Relaxed structures: Mo4Pt3Ag

In Mo4Pt3Ag, every Ag atom was replaced by Cu, Rh or Ir. Each began in the structure of Mo4Pt3Ag, and the atoms and the lattice relaxed within its symmetry.

Mo4Pt3Cu (Cmm2), relaxed in PBEsol:
{"group": "Cmm2", "cell": {"a": 5.378, "b": 8.87, "c": 4.878}, "sites": [["Cu", "2b", 0, 0.5, 0.6616], ["Mo", "4c", 0.25, 0.25, 0.8369], ["Mo", "4d", 0.2459, 0.5, 0.1605], ["Pt", "2a", 0, 0, 0.6611], ["Pt", "4e", 0, 0.2496, 0.3413]]}

Mo4Pt3Rh (Cmm2), relaxed in PBEsol:
{"group": "Cmm2", "cell": {"a": 5.434, "b": 8.865, "c": 4.884}, "sites": [["Mo", "4c", 0.25, 0.25, 0.834], ["Mo", "4d", 0.2463, 0.5, 0.1646], ["Pt", "2a", 0, 0, 0.6666], ["Pt", "4e", 0, 0.2499, 0.3348], ["Rh", "2b", 0, 0.5, 0.6667]]}

Mo4Pt3Ir (Cmm2), relaxed in PBEsol:
{"group": "Cmm2", "cell": {"a": 5.448, "b": 8.877, "c": 4.885}, "sites": [["Ir", "2b", 0, 0.5, 0.6689], ["Mo", "4c", 0.25, 0.25, 0.8343], ["Mo", "4d", 0.2461, 0.5, 0.1652], ["Pt", "2a", 0, 0, 0.6655], ["Pt", "4e", 0, 0.2499, 0.3333]]}

Mo4Pt3Cu (Cmm2), held on the lattice of Mo4Pt3Ag, relaxed in r2SCAN:
{"group": "Cmm2", "cell": {"a": 5.475, "b": 9.007, "c": 4.974}, "sites": [["Cu", "2b", 0, 0.5, 0.6603], ["Mo", "4c", 0.25, 0.25, 0.8389], ["Mo", "4d", 0.2453, 0.5, 0.1582], ["Pt", "2a", 0, 0, 0.66], ["Pt", "4e", 0, 0.25, 0.3427]]}

Mo4Pt3Cu (Cmm2), held on the lattice of Mo4Pt3Ag, relaxed in PBEsol:
{"group": "Cmm2", "cell": {"a": 5.443, "b": 8.965, "c": 4.935}, "sites": [["Cu", "2b", 0, 0.5, 0.6618], ["Mo", "4c", 0.25, 0.25, 0.8372], ["Mo", "4d", 0.2457, 0.5, 0.1604], ["Pt", "2a", 0, 0, 0.6614], ["Pt", "4e", 0, 0.2492, 0.3409]]}
